Relaxed structures: Bi2O3

In Bi2O3, every Bi atom was replaced by P or As. Each began in the structure of Bi2O3, and the atoms and the lattice relaxed within its symmetry.

Bi2O3 (Fd-3m), relaxed in r2SCAN+rVV10 (VASP):
{"group": "Fd-3m", "origin": 2, "cell": {"a": 11.145}, "sites": [["Bi", "32e", 0.002, 0.002, 0.248], ["O", "48f", 0.0771, 0.375, 0.375]]}

P2O3 (Fd-3m), relaxed in r2SCAN+rVV10 (VASP):
{"group": "Fd-3m", "origin": 2, "cell": {"a": 10.904}, "sites": [["O", "48f", 0.0381, 0.375, 0.375], ["P", "32e", 0.0289, 0.0289, 0.2211]]}

As2O3 (Fd-3m), relaxed in r2SCAN+rVV10 (VASP):
{"group": "Fd-3m", "origin": 2, "cell": {"a": 10.871}, "sites": [["As", "32e", 0.0191, 0.0191, 0.2309], ["O", "48f", 0.0529, 0.375, 0.375]]}
